Computed properties of Cs2MnHF5 (I4mm)

This crystal was derived from Cs2CrF6 (Fm-3m) by replacing Cr by Mn, then replacing 16.7% of the F by H in an ordered pattern.

Structure relaxed by PBEsol in the program Quantum ESPRESSO. Also run on that structure: the hybrid HSE06 (VASP), r2SCAN (GPAW) and revPBE (GPAW).

Computing times, on virtual CPUs of a shared server
Method | k-points | One run
PBEsol (Quantum ESPRESSO) | 5×5×5 | not given
revPBE (GPAW) | 5×5×5 | 5.2 min on 2 CPUs
r2SCAN (GPAW) | 5×5×5 | 6 min on 6 CPUs
HSE06 (VASP) | 3×3×3 | not given
One run is the wall time to compute the 9-atom cell from scratch, at fixed geometry with those k-points, plus any analysis of its bands, orbitals and charges, which differs between methods.

The formation energy's elemental references include antiferromagnetic fcc Mn. The spins were started parallel, and another order may lie lower.

Method | Band gap (eV) | Formation energy (eV/atom) | Spin moment per atom (μB) | Volume per atom (Å³)
PBEsol | 2.58 | −2.337 | 0.33 | 19.14
HSE06 | 4.83 | n/a | 0.33 | n/a
r2SCAN | 3.74 | n/a | 0.33 | n/a
revPBE | 2.83 | n/a | 0.33 | n/a

In PBEsol the valence edge is mainly Mn d and F p; the conduction edge is mainly Mn d. Local-orbital PBE in the program CP2K disagrees on the volume per atom, giving 21.43 Å³.

Its PBEsol energy of mixing from Cs2MnF6 and Cs2MnH6 in the Fm-3m structure is −23 meV/atom.

data_Cs2MnHF5
_symmetry_space_group_name_H-M 'I4mm'
_symmetry_Int_Tables_number 107
_cell_length_a 6.284
_cell_length_b 6.284
_cell_length_c 8.724
_cell_angle_alpha 90
_cell_angle_beta 90
_cell_angle_gamma 90
loop_
_atom_site_label
_atom_site_fract_x
_atom_site_fract_y
_atom_site_fract_z
H1 0 0 0.1828
F1 0.2046 0.2046 0.0073
F2 0 0 0.784
Mn1 0 0 0.0016
Cs1 0 0.5 0.2511

Mn has 5 F at 1.82 to 1.90 and 1 H at 1.58 Å.